Relaxed structures: Mn2CoPt2Ni11

One point defect at a time was put into Mn2CoPt2Ni11: Mn vacancy (next to 12 Ni); Ni vacancy (site 1 of 4); Pt vacancy (next to 12 Ni). The perfect cell has 32 atoms. Its lattice was held, and the atoms relaxed.

Mn2CoPt2Ni11 (Pmmm), spin-polarized, relaxed in PBEsol:
{"group": "Pmmm", "cell": {"a": 5.017, "b": 5.032, "c": 7.135}, "sites": [["Co", "1d", 0.5, 0, 0.5], ["Mn", "1a", 0, 0, 0], ["Mn", "1c", 0, 0, 0.5], ["Ni", "8A", 0.2462, 0.2453, 0.2506], ["Ni", "1b", 0.5, 0, 0], ["Ni", "1e", 0, 0.5, 0], ["Ni", "1g", 0, 0.5, 0.5], ["Pt", "1f", 0.5, 0.5, 0], ["Pt", "1h", 0.5, 0.5, 0.5]]}

Mn2CoPt2Ni11 (Pmmm), spin-polarized, relaxed in r2SCAN (doubtful):
{"group": "Pmmm", "cell": {"a": 5.073, "b": 5.073, "c": 7.227}, "sites": [["Co", "1g", 0, 0.5, 0.5], ["Mn", "1a", 0, 0, 0], ["Mn", "1c", 0, 0, 0.5], ["Ni", "8A", 0.2497, 0.2475, 0.2498], ["Ni", "1b", 0.5, 0, 0], ["Ni", "1d", 0.5, 0, 0.5], ["Ni", "1e", 0, 0.5, 0], ["Pt", "1f", 0.5, 0.5, 0], ["Pt", "1h", 0.5, 0.5, 0.5]]}

A neutral Mn vacancy (next to 12 Ni) in Mn2CoPt2Ni11 (Pmmm), 32-atom cell, spin-polarized, relaxed in PBEsol:
{"group": "Fmmm", "cell": {"a": 10.034, "b": 10.063, "c": 14.27}, "sites": [["Co", "8d", 0.25, 0, 0.25], ["Mn", "4b", 0, 0, 0.5], ["Mn", "8i", 0, 0, 0.2507], ["Ni", "8c", 0, 0.25, 0.25], ["Ni", "8g", 0.2448, 0, 0], ["Ni", "8h", 0, 0.246, 0], ["Ni", "32p", 0.1215, 0.1212, 0.1239], ["Ni", "32p", 0.1234, 0.1229, 0.3749], ["Pt", "8e", 0.25, 0.25, 0], ["Pt", "8f", 0.25, 0.25, 0.25]]}

A neutral Mn vacancy (next to 12 Ni) in Mn2CoPt2Ni11 (Pmmm), 32-atom cell, spin-polarized, relaxed in r2SCAN:
{"group": "Fmmm", "cell": {"a": 10.146, "b": 10.146, "c": 14.454}, "sites": [["Co", "8c", 0, 0.25, 0.25], ["Mn", "4b", 0, 0, 0.5], ["Mn", "8i", 0, 0, 0.251], ["Ni", "8d", 0.25, 0, 0.25], ["Ni", "8g", 0.2447, 0, 0], ["Ni", "8h", 0, 0.2441, 0], ["Ni", "32p", 0.1226, 0.1219, 0.123], ["Ni", "32p", 0.1248, 0.1237, 0.3751], ["Pt", "8e", 0.25, 0.25, 0], ["Pt", "8f", 0.25, 0.25, 0.25]]}

A neutral Ni vacancy (site 1 of 4) in Mn2CoPt2Ni11 (Pmmm), 32-atom cell, spin-polarized, relaxed in PBEsol:
{"group": "Fmmm", "cell": {"a": 10.034, "b": 10.063, "c": 14.27}, "sites": [["Co", "8i", 0, 0, 0.2499], ["Mn", "8d", 0.25, 0, 0.25], ["Mn", "8g", 0.241, 0, 0.5], ["Ni", "4a", 0, 0, 0], ["Ni", "8e", 0.25, 0.25, 0], ["Ni", "8f", 0.25, 0.25, 0.25], ["Ni", "32p", 0.1268, 0.1228, 0.3738], ["Ni", "32p", 0.127, 0.1232, 0.1243], ["Pt", "8c", 0, 0.25, 0.25], ["Pt", "8h", 0, 0.2423, 0.5]]}

A neutral Ni vacancy (site 1 of 4) in Mn2CoPt2Ni11 (Pmmm), 32-atom cell, spin-polarized, relaxed in r2SCAN:
{"group": "Fmmm", "cell": {"a": 10.146, "b": 10.146, "c": 14.454}, "sites": [["Co", "8i", 0, 0, 0.2508], ["Mn", "8c", 0, 0.25, 0.25], ["Mn", "8h", 0, 0.2391, 0.5], ["Ni", "4a", 0, 0, 0], ["Ni", "8e", 0.25, 0.25, 0], ["Ni", "8f", 0.25, 0.25, 0.25], ["Ni", "32p", 0.1245, 0.126, 0.1238], ["Ni", "32p", 0.1265, 0.1278, 0.3734], ["Pt", "8d", 0.25, 0, 0.25], ["Pt", "8g", 0.2417, 0, 0.5]]}

A neutral Pt vacancy (next to 12 Ni) in Mn2CoPt2Ni11 (Pmmm), 32-atom cell, spin-polarized, relaxed in PBEsol:
{"group": "Fmmm", "cell": {"a": 10.034, "b": 10.063, "c": 14.27}, "sites": [["Co", "8c", 0, 0.25, 0.25], ["Mn", "8e", 0.25, 0.25, 0], ["Mn", "8f", 0.25, 0.25, 0.25], ["Ni", "8d", 0.25, 0, 0.25], ["Ni", "8g", 0.2452, 0, 0.5], ["Ni", "8h", 0, 0.2451, 0.5], ["Ni", "32p", 0.1238, 0.1237, 0.3783], ["Ni", "32p", 0.1272, 0.1278, 0.1248], ["Pt", "4a", 0, 0, 0], ["Pt", "8i", 0, 0, 0.2511]]}

A neutral Pt vacancy (next to 12 Ni) in Mn2CoPt2Ni11 (Pmmm), 32-atom cell, spin-polarized, relaxed in r2SCAN:
{"group": "Fmmm", "cell": {"a": 10.146, "b": 10.146, "c": 14.454}, "sites": [["Co", "8d", 0.25, 0, 0.25], ["Mn", "8e", 0.25, 0.25, 0], ["Mn", "8f", 0.25, 0.25, 0.25], ["Ni", "8c", 0, 0.25, 0.25], ["Ni", "8g", 0.2461, 0, 0.5], ["Ni", "8h", 0, 0.2471, 0.5], ["Ni", "32p", 0.1228, 0.1232, 0.3791], ["Ni", "32p", 0.1253, 0.1261, 0.125], ["Pt", "4a", 0, 0, 0], ["Pt", "8i", 0, 0, 0.2523]]}
